Crystal record: Mg3ZnSn2Ge2N8 (P1)

Mg3ZnSn2Ge2N8 was built from Zn2SnGeN4 (Pc; itself made from ZnGeN2 by substitution) by replacing 75% of the Zn by Mg in an ordered pattern.

PBE: plane-wave DFT (VASP), gave the structure
HSE06@PBE: hybrid DFT (GPAW), at the PBE geometry
PET-OMat-S: machine-learned potential, relaxed for itself

Computing times, on virtual CPUs of a shared server
Method | k-points | One run
PBE (VASP) | 5×4×5 | not given
HSE06@PBE (GPAW) | 3×2×3 | 4.3 min on 4 CPUs
PET-OMat-S | n/a | under 1 s on 1 CPU
One run is the wall time to compute the 16-atom cell from scratch, at fixed geometry with those k-points, plus any analysis of its bands, orbitals and charges, which differs between methods.

The crystal is triclinic (P1). Its primitive cell in extended XYZ format, in Å:
16
Lattice="-0.0042 5.3851 0 0.0005 0 6.7887 5.7244 0.0017 0.0004" pbc="T T T"
N 3.446 2.097 6.089
N 2.402 4.777 4.249
N 5.261 4.771 2.529
N 0.584 2.077 0.702
N 3.197 2.088 2.402
N 0.332 2.087 4.385
N 5.264 4.577 5.976
N 2.376 4.573 0.826
Mg 3.351 5.362 5.984
Mg 5.261 2.669 2.487
Mg 2.396 2.676 4.292
Zn 0.49 5.376 0.813
Ge 5.268 2.692 5.999
Ge 2.399 2.691 0.797
Sn 0.435 5.378 4.296
Sn 3.289 5.38 2.486

Band gap (eV): PBE gives 1.35, HSE06@PBE gives 2.53
Formation energy (eV/atom): PBE gives −0.358, PET-OMat-S gives −0.407
Volume per atom (Å³): PBE gives 13.08, PET-OMat-S gives 13.10
Bulk modulus (GPa): PET-OMat-S gives 132
Harmonic-mean electron mass (m_e): PBE gives 0.167
Harmonic-mean hole mass (m_e): PBE gives 0.51

In PBE the gap is direct; the valence edge is mainly N p.

At 0 K, PET-OMat-S finds no imaginary vibration in a supercell of 32 atoms. Its PBE energy of mixing from Zn2SnGeN4 and Mg2SnGeN4 in the Pc structure is −3 meV/atom.